Relaxed structures: Pt2SSe3

Films of Pt2SSe3 with (010) faces were cut to different thicknesses. Each has the bulk's composition, and bare surfaces. Indices refer to the conventional cell of the ordered crystal (Cm). On the hexagonal axes of the simpler crystal in which S and Se aren't told apart, (010) is of the type {11-20}. The in-plane lattice was held at the bulk's, and all atoms relaxed.

Pt2SSe3 (Cm), relaxed in PBEsol (GPAW):
{"group": "Cm", "cell": {"a": 11.59, "b": 3.713, "c": 6.431, "beta": 123.61}, "sites": [["Pt", "2a", 0.0019, 0.5, 0.4976], ["Pt", "2a", 0.0029, 0, 0.0069], ["S", "2a", 0.1215, 0.5, 0.289], ["Se", "2a", 0.136, 0, 0.8016], ["Se", "2a", 0.3653, 0.5, 0.1997], ["Se", "2a", 0.3726, 0, 0.7053]]}

The (010) surface of Pt2SSe3 (Cm), 3.7 Å film, relaxed in PBEsol (GPAW):
12
Lattice="9.6508 -0.0007 0 -0.0096 6.431 0 0 0 14.861" pbc="T T F"
Se 3.378 1.599 6.023
Se 8.143 1.6 6.307
S 1.477 4.829 7.218
Se 6.408 4.829 7.254
Pt 4.763 0.046 7.408
Pt 4.759 3.173 7.385
Pt 9.583 3.261 7.453
Pt 9.58 6.388 7.476
Se 1.587 1.614 7.607
S 6.308 1.613 7.643
Se 3.313 4.816 8.554
Se 8.198 4.814 8.838

The (010) surface of Pt2SSe3 (Cm), 5.6 Å film, relaxed in PBEsol (GPAW):
18
Lattice="9.6508 -0.0007 0 -0.0096 6.431 0 0 0 16.722" pbc="T T F"
Se 3.466 1.202 6.612
Se 8.374 1.264 6.647
Se 6.156 5.209 6.642
Pt 0.038 3.265 6.694
S 1.273 5.174 6.734
Pt 4.859 3.172 6.769
Pt 4.82 0.02 8.361
Se 1.519 1.994 8.361
S 6.177 2.012 8.361
Se 3.296 4.433 8.361
Se 8.13 4.432 8.361
Pt 0.021 6.409 8.361
Pt 4.859 3.172 9.953
Pt 0.038 3.265 10.028
S 1.273 5.174 9.988
Se 3.466 1.202 10.11
Se 8.374 1.264 10.075
Se 6.156 5.209 10.08

The (010) surface of Pt2SSe3 (Cm), 7.4 Å film, relaxed in PBEsol (GPAW):
24
Lattice="9.6508 -0.0007 0 -0.0096 6.431 0 0 0 18.583" pbc="T T F"
Se 8.736 1.093 6.387
Se 6.101 5.21 6.644
S 1.077 5.276 6.577
Se 3.425 1.27 6.662
Pt 0.097 3.242 6.685
Pt 4.814 3.208 6.837
Se 8.24 4.369 8.346
Pt 4.795 0.04 8.373
Se 1.409 2.029 8.429
S 6.06 2.023 8.445
Pt 0.019 6.396 8.396
Se 3.423 4.427 8.487
Se 8.253 1.211 10.096
S 1.23 5.239 10.138
Se 3.42 1.154 10.237
Pt 4.85 3.18 10.187
Pt 9.616 3.255 10.21
Se 6.23 5.244 10.154
Pt 9.634 6.423 11.746
Pt 4.927 0.026 11.898
Se 1.28 1.995 11.939
Se 8.246 4.485 11.921
S 5.907 2.06 12.006
Se 3.906 4.309 12.196
